Orthorhombic SrTiNi2Zn from first principles

The starting structure is that of Y2Ni2In (Cmmm), with In replaced by Zn and Y replaced by equal parts of Sr and Ti in one ordered arrangement.

Method
Structure relaxed by r2SCAN in the program VASP. Also run on that structure: optB86b-vdW (VASP). Relaxed separately: PBEsol (Quantum ESPRESSO) and the machine-learned potential PET-OMat-S.

Computing times, on virtual CPUs of a shared Intel Xeon server
Method | k-points | One run
r2SCAN (VASP) | 11×10×10 | not given
r2SCAN (GPAW) | 11×10×10 | 12 min on 8 CPUs
PBEsol (Quantum ESPRESSO) | 11×10×10 | not given
optB86b-vdW (VASP) | 11×10×10 | not given
rSCAN (VASP) | 11×10×10 | not given
PET-OMat-S | n/a | under 1 s on 1 CPU
One run is the wall time to compute the 5-atom cell from scratch, at fixed geometry with those k-points, plus any analysis of its bands, orbitals and charges, which differs between methods.

A machine-learned potential finds that this structure, once disturbed, distorts and gains at least 19 meV per atom. The properties listed below are for a state with no moment on Ni. The density of states is a broadened average over interpolated bands, and can be 20% or more from the value at the Fermi level itself.

Structure
Orthorhombic, Amm2 (No. 38), with a = 3.237 Å, b = 3.771 Å, c = 15.050 Å
Ti 2b (1/2, 0, 0.6392)
Ni 2a (0, 0, 0.1844), 2a (0, 0, 0.7680)
Zn 2a (0, 0, 0.0275)
Sr 2b (1/2, 0, 0.3809)

Stability
At 0 K, PET-OMat-S finds it unstable, with imaginary vibration in a supercell of 80 atoms (down to 80i cm⁻¹).

Properties
Property | r2SCAN | PBEsol | PET-OMat-S | optB86b-vdW
Formation energy (eV/atom) | 0.016 | 0.012 | −0.025 | n/a
Volume per atom (Å³) | 18.37 | 17.70 | 18.84 | n/a
Bulk modulus (GPa) | n/a | n/a | 52 | n/a
Density of states at E_F (states/eV per atom) | 0.76 | 0.82 | n/a | 0.86

It has no band gap in r2SCAN, and the states at the Fermi level are mainly Ni d and Ti d.